Computed properties of PtPdNi4 (F-43m)

PtPdNi4 was derived from MnPdNi4 (F-43m) by replacing Mn by Pt.

Method
PBEsol: plane-wave DFT (our DFT code), gave the structure
HSE06: hybrid DFT (our DFT code), relaxed for itself
MACE-MPA-0: machine-learned potential, relaxed for itself
r2SCAN: meta-GGA DFT (our DFT code), relaxed for itself

Computing times, on virtual CPUs of a shared AMD EPYC server
Method | k-points | One run
PBEsol (our DFT code) | 9×9×9 | 44 s on 1 CPU
r2SCAN (our DFT code) | 9×9×9 | 43 s on 1 CPU
mBEEF (VASP) | 9×9×9 | not given
HISS (our DFT code) | 7×7×7 | 62 s on 8 CPUs
HSE06 (our DFT code) | 7×7×7 | 55 s on 8 CPUs
MACE-MPA-0 | n/a | under 1 s on 1 CPU
PBEsol+DMFT (w2dynamics) | 16×16×16 | not given
One run is the wall time to compute the 6-atom cell from scratch, at fixed geometry with those k-points, plus any analysis of its bands, orbitals and charges, which differs between methods. DMFT's k-points and times are for primitive cells, which can have fewer atoms, and one run covers its bands and all the iterations of its loop.

HSE06 tends to make a metal's bands too wide and its moments too large, so a GGA is often nearer to measurement. The density of states is a broadened average over interpolated bands, and can be 20% or more from the value at the Fermi level itself. The spins were started parallel, and another order may lie lower. A review of the runs doubts the highest phonon at Γ from HSE06 (our DFT code), as the run may have ended in a false, metastable or unconverged electronic or spin state.

Structure
data_PtPdNi4
_symmetry_space_group_name_H-M 'F-43m'
_symmetry_Int_Tables_number 216
_cell_length_a 6.588
_cell_length_b 6.588
_cell_length_c 6.588
_cell_angle_alpha 90
_cell_angle_beta 90
_cell_angle_gamma 90
loop_
_atom_site_label
_atom_site_fract_x
_atom_site_fract_y
_atom_site_fract_z
Pt1 0 0 0
Ni1 0.1251 0.1251 0.6251
Pd1 0.25 0.25 0.25

Properties
Property | PBEsol | HSE06 | MACE-MPA-0 | r2SCAN
Formation energy (eV/atom) | 0.037 | −0.029 | 0.022 | 0.035
Spin moment per atom (μB) | 0.52 | 0.58 | n/a | 0.57
Volume per atom (Å³) | 11.91 | 12.39 | 12.60 | 12.09
Bulk modulus (GPa) | 229 | n/a | 201 | 214
Density of states at E_F (states/eV per atom) | 1.70 | 0.41 | n/a | 1.45
Shear modulus (GPa) | 84 | n/a | 69 | 29
Debye temperature from elasticity (K) | 380 | n/a | 348 | 226
Highest phonon at Γ (cm⁻¹) | 411 | 414 | 352 | 378

It has no band gap in PBEsol, and the states at the Fermi level are mainly Ni d. It has none in HISS or HSE06 either. Dynamical mean-field theory (PBEsol+DMFT in w2dynamics; U = 8.5 eV and J = 0.93 eV on Ni d; U = 5.1 eV and J = 0.7 eV on Pd d) describes the paramagnet at 600 K. Such results depend on U and J. The paramagnet is a Fermi liquid. It has a mass enhancement of 2.8 and no large unscreened d moment.

Stability
At 0 K, PBEsol finds no imaginary vibration at the zone centre. In PBEsol it is unstable against its elements.